Relaxed structures: Mg5ZnO6

Hydrostatic pressure was applied to Mg5ZnO6. The atoms and the lattice relaxed at each pressure.

Mg5ZnO6 (P-4m2), relaxed in r2SCAN (VASP):
{"group": "P-4m2", "cell": {"a": 5.574, "c": 5.564}, "sites": [["Mg", "1c", 0.5, 0.5, 0.5], ["Mg", "4j", 0, 0.2492, 0.7508], ["O", "1a", 0, 0, 0], ["O", "1d", 0, 0, 0.5], ["O", "4k", 0.2484, 0.5, 0.7468], ["Zn", "1b", 0.5, 0.5, 0]]}

Mg5ZnO6 (P-4m2), relaxed in PBEsol (VASP):
{"group": "P-4m2", "cell": {"a": 5.593, "c": 5.572}, "sites": [["Mg", "1c", 0.5, 0.5, 0.5], ["Mg", "4j", 0, 0.2492, 0.7513], ["O", "1a", 0, 0, 0], ["O", "1d", 0, 0, 0.5], ["O", "4k", 0.2486, 0.5, 0.7477], ["Zn", "1b", 0.5, 0.5, 0]]}

Mg5ZnO6 (P-4m2), relaxed in optPBE-vdW (VASP):
{"group": "P-4m2", "cell": {"a": 5.637, "c": 5.63}, "sites": [["Mg", "1c", 0.5, 0.5, 0.5], ["Mg", "4j", 0, 0.2489, 0.7506], ["O", "1a", 0, 0, 0], ["O", "1d", 0, 0, 0.5], ["O", "4k", 0.2478, 0.5, 0.7454], ["Zn", "1b", 0.5, 0.5, 0]]}

Mg5ZnO6 (P-4m2), relaxed in PBEsol+D3(BJ) (SIESTA):
{"group": "P-4m2", "cell": {"a": 5.596, "c": 5.57}, "sites": [["Mg", "1c", 0.5, 0.5, 0.5], ["Mg", "4j", 0, 0.2494, 0.7516], ["O", "1a", 0, 0, 0], ["O", "1d", 0, 0, 0.5], ["O", "4k", 0.2491, 0.5, 0.749], ["Zn", "1b", 0.5, 0.5, 0]]}

Mg5ZnO6 (P-4m2), at 1.5 GPa, relaxed in r2SCAN (VASP):
{"group": "P-4m2", "cell": {"a": 5.548, "c": 5.539}, "sites": [["Mg", "1c", 0.5, 0.5, 0.5], ["Mg", "4j", 0, 0.2492, 0.7508], ["O", "1a", 0, 0, 0], ["O", "1d", 0, 0, 0.5], ["O", "4k", 0.2484, 0.5, 0.7467], ["Zn", "1b", 0.5, 0.5, 0]]}

Mg5ZnO6 (P-4m2), at 1.5 GPa, relaxed in PBEsol (VASP):
{"group": "P-4m2", "cell": {"a": 5.566, "c": 5.546}, "sites": [["Mg", "1c", 0.5, 0.5, 0.5], ["Mg", "4j", 0, 0.2492, 0.7512], ["O", "1a", 0, 0, 0], ["O", "1d", 0, 0, 0.5], ["O", "4k", 0.2485, 0.5, 0.7476], ["Zn", "1b", 0.5, 0.5, 0]]}

Mg5ZnO6 (P-4m2), at 1.5 GPa, relaxed in optPBE-vdW (VASP):
{"group": "P-4m2", "cell": {"a": 5.609, "c": 5.602}, "sites": [["Mg", "1c", 0.5, 0.5, 0.5], ["Mg", "4j", 0, 0.2489, 0.7506], ["O", "1a", 0, 0, 0], ["O", "1d", 0, 0, 0.5], ["O", "4k", 0.2478, 0.5, 0.7453], ["Zn", "1b", 0.5, 0.5, 0]]}

Mg5ZnO6 (P-4m2), at 1.5 GPa, relaxed in PBEsol+D3(BJ) (SIESTA):
{"group": "P-4m2", "cell": {"a": 5.569, "c": 5.545}, "sites": [["Mg", "1c", 0.5, 0.5, 0.5], ["Mg", "4j", 0, 0.2494, 0.7515], ["O", "1a", 0, 0, 0], ["O", "1d", 0, 0, 0.5], ["O", "4k", 0.249, 0.5, 0.7487], ["Zn", "1b", 0.5, 0.5, 0]]}

Mg5ZnO6 (P-4m2), at 3 GPa, relaxed in r2SCAN (VASP):
{"group": "P-4m2", "cell": {"a": 5.524, "c": 5.515}, "sites": [["Mg", "1c", 0.5, 0.5, 0.5], ["Mg", "4j", 0, 0.2491, 0.7508], ["O", "1a", 0, 0, 0], ["O", "1d", 0, 0, 0.5], ["O", "4k", 0.2483, 0.5, 0.7466], ["Zn", "1b", 0.5, 0.5, 0]]}

Mg5ZnO6 (P-4m2), at 3 GPa, relaxed in PBEsol (VASP):
{"group": "P-4m2", "cell": {"a": 5.54, "c": 5.521}, "sites": [["Mg", "1c", 0.5, 0.5, 0.5], ["Mg", "4j", 0, 0.2492, 0.7512], ["O", "1a", 0, 0, 0], ["O", "1d", 0, 0, 0.5], ["O", "4k", 0.2485, 0.5, 0.7474], ["Zn", "1b", 0.5, 0.5, 0]]}

Mg5ZnO6 (P-4m2), at 3 GPa, relaxed in optPBE-vdW (VASP):
{"group": "P-4m2", "cell": {"a": 5.582, "c": 5.576}, "sites": [["Mg", "1c", 0.5, 0.5, 0.5], ["Mg", "4j", 0, 0.2489, 0.7506], ["O", "1a", 0, 0, 0], ["O", "1d", 0, 0, 0.5], ["O", "4k", 0.2478, 0.5, 0.7452], ["Zn", "1b", 0.5, 0.5, 0]]}

Mg5ZnO6 (P-4m2), at 3 GPa, relaxed in PBEsol+D3(BJ) (SIESTA):
{"group": "P-4m2", "cell": {"a": 5.542, "c": 5.522}, "sites": [["Mg", "1c", 0.5, 0.5, 0.5], ["Mg", "4j", 0, 0.2494, 0.7515], ["O", "1a", 0, 0, 0], ["O", "1d", 0, 0, 0.5], ["O", "4k", 0.2489, 0.5, 0.7486], ["Zn", "1b", 0.5, 0.5, 0]]}

Mg5ZnO6 (P-4m2), at 6 GPa, relaxed in r2SCAN (VASP):
{"group": "P-4m2", "cell": {"a": 5.48, "c": 5.472}, "sites": [["Mg", "1c", 0.5, 0.5, 0.5], ["Mg", "4j", 0, 0.2491, 0.7507], ["O", "1a", 0, 0, 0], ["O", "1d", 0, 0, 0.5], ["O", "4k", 0.2482, 0.5, 0.7464], ["Zn", "1b", 0.5, 0.5, 0]]}

Mg5ZnO6 (P-4m2), at 6 GPa, relaxed in PBEsol (VASP):
{"group": "P-4m2", "cell": {"a": 5.494, "c": 5.476}, "sites": [["Mg", "1c", 0.5, 0.5, 0.5], ["Mg", "4j", 0, 0.2492, 0.7511], ["O", "1a", 0, 0, 0], ["O", "1d", 0, 0, 0.5], ["O", "4k", 0.2484, 0.5, 0.7472], ["Zn", "1b", 0.5, 0.5, 0]]}

Mg5ZnO6 (P-4m2), at 6 GPa, relaxed in optPBE-vdW (VASP):
{"group": "P-4m2", "cell": {"a": 5.533, "c": 5.528}, "sites": [["Mg", "1c", 0.5, 0.5, 0.5], ["Mg", "4j", 0, 0.2489, 0.7505], ["O", "1a", 0, 0, 0], ["O", "1d", 0, 0, 0.5], ["O", "4k", 0.2477, 0.5, 0.7451], ["Zn", "1b", 0.5, 0.5, 0]]}

Mg5ZnO6 (P-4m2), at 6 GPa, relaxed in PBEsol+D3(BJ) (SIESTA):
{"group": "P-4m2", "cell": {"a": 5.497, "c": 5.476}, "sites": [["Mg", "1c", 0.5, 0.5, 0.5], ["Mg", "4j", 0, 0.2493, 0.7514], ["O", "1a", 0, 0, 0], ["O", "1d", 0, 0, 0.5], ["O", "4k", 0.2488, 0.5, 0.7483], ["Zn", "1b", 0.5, 0.5, 0]]}
